Relaxed structures: InGaAs2

Films of InGaAs2 with (11-20) faces were cut to different thicknesses. Each has the bulk's composition, and bare surfaces. Indices refer to the conventional cell of the ordered crystal (P3m1). The in-plane lattice was held at the bulk's, and all atoms relaxed.

InGaAs2 (P3m1), relaxed in r2SCAN+rVV10:
{"group": "P3m1", "cell": {"a": 4.132, "c": 13.685}, "sites": [["As", "1a", 0, 0, 0.0496], ["As", "1a", 0, 0, 0.5776], ["As", "1c", "2/3", "1/3", 0.3144], ["As", "1c", "2/3", "1/3", 0.813], ["Ga", "1a", 0, 0, 0.7564], ["Ga", "1c", "2/3", "1/3", 0.993], ["In", "1a", 0, 0, 0.2423], ["In", "1c", "2/3", "1/3", 0.5057]]}

The (11-20) surface of InGaAs2 (P3m1), 4.1 Å film, relaxed in r2SCAN:
16
Lattice="13.7321 0 0 0 7.1887 0 0 0 15.07" pbc="T T F"
As 9.274 1.156 6.126
As 5.716 6.002 6.167
As 2.476 1.076 6.429
As 12.895 6.134 6.398
In 6.889 0.911 7.152
Ga 3.54 6.228 7.172
Ga 0.23 0.923 7.272
In 10.447 6.324 7.265
In 10.447 2.73 7.805
Ga 0.23 4.517 7.798
Ga 3.54 2.634 7.898
In 6.889 4.506 7.918
As 2.476 4.67 8.641
As 12.895 2.54 8.673
As 5.716 2.408 8.903
As 9.274 4.751 8.945

The (11-20) surface of InGaAs2 (P3m1), 4.1 Å film, relaxed in PBEsol:
16
Lattice="13.6949 0 0 0 7.1714 0 0 0 15.07" pbc="T T F"
As 9.245 1.13 6.123
As 5.701 6.007 6.155
As 2.469 1.066 6.404
As 12.857 6.132 6.378
In 6.875 0.914 7.18
Ga 3.531 6.209 7.189
Ga 0.229 0.932 7.281
In 10.422 6.296 7.282
In 10.422 2.71 7.788
Ga 0.229 4.518 7.789
Ga 3.531 2.623 7.881
In 6.875 4.499 7.89
As 12.857 2.546 8.693
As 2.469 4.652 8.666
As 5.701 2.422 8.915
As 9.245 4.715 8.947

The (11-20) surface of InGaAs2 (P3m1), 6.2 Å film, relaxed in r2SCAN:
24
Lattice="13.7321 0 0 0 7.1887 0 0 0 17.1401" pbc="T T F"
As 9.41 1.42 6.149
As 5.749 5.794 6.19
As 2.536 1.292 6.404
As 13.054 5.875 6.37
In 6.941 0.842 6.749
In 10.533 6.366 6.802
Ga 3.526 6.332 6.945
Ga 0.248 0.833 6.995
Ga 3.256 2.294 8.57
In 10.162 2.315 8.57
As 5.763 2.364 8.57
As 12.898 2.429 8.57
As 2.497 4.749 8.57
As 9.288 4.835 8.57
In 6.578 4.89 8.57
Ga 13.704 4.879 8.57
Ga 0.248 0.833 10.145
Ga 3.526 6.332 10.196
In 10.533 6.366 10.338
In 6.941 0.842 10.391
As 2.536 1.292 10.737
As 13.054 5.875 10.77
As 9.41 1.42 10.991
As 5.749 5.794 10.95

The (11-20) surface of InGaAs2 (P3m1), 6.2 Å film, relaxed in PBEsol:
24
Lattice="13.6949 0 0 0 7.1714 0 0 0 17.1401" pbc="T T F"
As 9.385 1.418 6.152
As 5.74 5.776 6.189
As 2.533 1.296 6.393
As 13.017 5.856 6.363
In 6.927 0.833 6.78
In 10.506 6.356 6.828
Ga 0.248 0.828 7.011
Ga 3.521 6.323 6.964
Ga 3.234 2.273 8.57
In 10.136 2.287 8.57
As 5.739 2.372 8.57
As 12.858 2.435 8.57
As 2.483 4.73 8.57
As 9.26 4.807 8.57
In 6.559 4.897 8.57
Ga 13.657 4.887 8.57
Ga 0.248 0.828 10.129
Ga 3.521 6.323 10.176
In 10.506 6.356 10.313
In 6.927 0.833 10.36
As 2.533 1.296 10.747
As 13.017 5.856 10.777
As 9.385 1.418 10.988
As 5.74 5.776 10.951

The (11-20) surface of InGaAs2 (P3m1), 8.3 Å film, relaxed in r2SCAN:
32
Lattice="13.7321 0 0 0 7.1887 0 0 0 19.2101" pbc="T T F"
As 9.411 1.354 6.07
As 5.737 5.841 6.133
As 13.074 5.921 6.42
As 2.548 1.258 6.473
In 6.969 0.825 6.822
In 10.571 6.388 6.915
Ga 0.291 0.83 7.145
Ga 3.564 6.33 7.052
In 10.235 2.357 8.383
In 6.668 4.838 8.391
Ga 3.307 2.354 8.537
Ga 0.006 4.834 8.531
As 5.789 2.372 8.574
As 12.923 2.435 8.61
As 2.514 4.755 8.606
As 9.329 4.818 8.581
As 2.514 1.16 10.604
As 9.329 1.224 10.63
As 5.789 5.966 10.636
As 12.923 6.029 10.601
Ga 0.006 1.24 10.68
Ga 3.307 5.948 10.674
In 6.668 1.244 10.819
In 10.235 5.951 10.827
Ga 0.291 4.424 12.065
Ga 3.564 2.736 12.159
In 10.571 2.794 12.295
In 6.969 4.42 12.388
As 2.548 4.853 12.737
As 13.074 2.327 12.79
As 5.737 2.246 13.077
As 9.411 4.949 13.14

The (11-20) surface of InGaAs2 (P3m1), 8.3 Å film, relaxed in PBEsol:
32
Lattice="13.6949 0 0 0 7.1714 0 0 0 19.2101" pbc="T T F"
As 9.384 1.346 6.076
As 5.728 5.826 6.134
As 13.038 5.905 6.421
As 2.548 1.261 6.469
In 6.957 0.812 6.861
In 10.546 6.381 6.952
Ga 3.562 6.321 7.076
Ga 0.295 0.823 7.17
In 10.205 2.338 8.386
In 6.65 4.838 8.395
Ga 3.292 2.341 8.545
Ga 13.692 4.833 8.54
As 5.772 2.376 8.584
As 12.882 2.439 8.613
As 2.501 4.736 8.611
As 9.301 4.795 8.59
As 2.501 1.15 10.6
As 9.301 1.209 10.62
As 5.772 5.961 10.627
As 12.882 6.025 10.597
Ga 13.692 1.248 10.67
Ga 3.292 5.926 10.665
In 6.65 1.252 10.816
In 10.205 5.923 10.824
Ga 0.295 4.409 12.04
Ga 3.562 2.735 12.134
In 10.546 2.796 12.258
In 6.957 4.398 12.35
As 2.548 4.847 12.741
As 13.038 2.319 12.789
As 5.728 2.24 13.076
As 9.384 4.932 13.134

The (11-20) surface of InGaAs2 (P3m1), 10.4 Å film, relaxed in r2SCAN:
40
Lattice="13.7321 0 0 0 7.1887 0 0 0 21.2802" pbc="T T F"
As 9.439 1.375 6.069
As 5.739 5.822 6.136
As 2.561 1.271 6.499
As 13.109 5.91 6.45
In 6.987 0.813 6.76
In 10.597 6.394 6.852
Ga 3.579 6.341 7.062
Ga 0.31 0.825 7.161
In 10.26 2.349 8.408
In 6.664 4.842 8.412
As 5.788 2.379 8.485
As 9.327 4.801 8.47
Ga 3.31 2.351 8.576
As 12.939 2.446 8.615
Ga 0.033 4.839 8.58
As 2.529 4.752 8.623
Ga 0.005 1.21 10.64
As 2.514 1.2 10.64
In 6.739 1.22 10.64
As 9.383 1.229 10.64
Ga 3.313 5.993 10.64
As 5.788 5.963 10.64
In 10.287 5.951 10.64
As 12.965 5.991 10.64
Ga 3.31 2.351 12.704
As 12.939 2.446 12.665
Ga 0.033 4.839 12.701
As 2.529 4.752 12.657
As 5.788 2.379 12.795
As 9.327 4.801 12.81
In 10.26 2.349 12.873
In 6.664 4.842 12.868
Ga 0.31 0.825 14.119
Ga 3.579 6.341 14.218
In 10.597 6.394 14.428
In 6.987 0.813 14.52
As 2.561 1.271 14.781
As 13.109 5.91 14.83
As 5.739 5.822 15.144
As 9.439 1.375 15.212

The (11-20) surface of InGaAs2 (P3m1), 10.4 Å film, relaxed in PBEsol:
40
Lattice="13.6949 0 0 0 7.1714 0 0 0 21.2802" pbc="T T F"
As 9.412 1.373 6.083
As 5.733 5.803 6.144
As 2.562 1.272 6.498
As 13.073 5.893 6.453
In 6.975 0.799 6.801
In 10.572 6.39 6.89
Ga 3.58 6.332 7.091
Ga 0.316 0.817 7.189
In 10.233 2.331 8.418
In 6.648 4.841 8.424
As 5.77 2.382 8.492
As 9.301 4.778 8.478
Ga 3.295 2.338 8.585
As 12.9 2.449 8.622
As 2.518 4.734 8.629
Ga 0.026 4.837 8.586
As 2.499 1.192 10.64
In 6.72 1.225 10.64
As 9.356 1.219 10.64
Ga 13.689 1.209 10.64
In 10.255 5.929 10.64
Ga 3.296 5.978 10.64
As 5.768 5.957 10.64
As 12.923 5.981 10.64
Ga 3.295 2.338 12.695
As 12.9 2.449 12.658
As 2.518 4.734 12.651
Ga 0.026 4.837 12.694
As 5.77 2.382 12.788
As 9.301 4.778 12.802
In 10.233 2.331 12.862
In 6.648 4.841 12.856
Ga 0.316 0.817 14.091
Ga 3.58 6.332 14.189
In 10.572 6.39 14.39
In 6.975 0.799 14.479
As 2.562 1.272 14.782
As 13.073 5.893 14.827
As 5.733 5.803 15.136
As 9.412 1.373 15.198

The (11-20) surface of InGaAs2 (P3m1), 10.4 Å film, relaxed in r2SCAN+rVV10:
40
Lattice="13.6956 0 0 0 7.1545 0 0 0 21.2802" pbc="T T F"
As 9.416 1.377 6.076
As 5.727 5.785 6.142
As 2.557 1.273 6.505
As 13.077 5.873 6.457
In 6.972 0.807 6.773
In 10.571 6.366 6.864
Ga 3.573 6.312 7.071
Ga 0.311 0.819 7.169
In 10.233 2.336 8.415
In 6.646 4.821 8.421
As 5.771 2.366 8.492
As 9.299 4.779 8.477
Ga 3.3 2.34 8.585
As 12.902 2.434 8.622
As 2.521 4.73 8.63
Ga 0.031 4.815 8.587
Ga 0.001 1.204 10.64
As 2.503 1.194 10.64
In 6.723 1.216 10.64
As 9.357 1.224 10.64
As 5.768 5.935 10.64
In 10.26 5.919 10.64
Ga 3.301 5.966 10.64
As 12.929 5.962 10.64
Ga 3.3 2.34 12.696
As 12.902 2.434 12.658
As 2.521 4.73 12.65
Ga 0.031 4.815 12.693
As 5.771 2.366 12.788
As 9.299 4.779 12.803
In 10.233 2.336 12.865
In 6.646 4.821 12.859
Ga 0.311 0.819 14.111
Ga 3.573 6.312 14.209
In 10.571 6.366 14.416
In 6.972 0.807 14.507
As 2.557 1.273 14.775
As 13.077 5.873 14.823
As 5.727 5.785 15.138
As 9.416 1.377 15.204
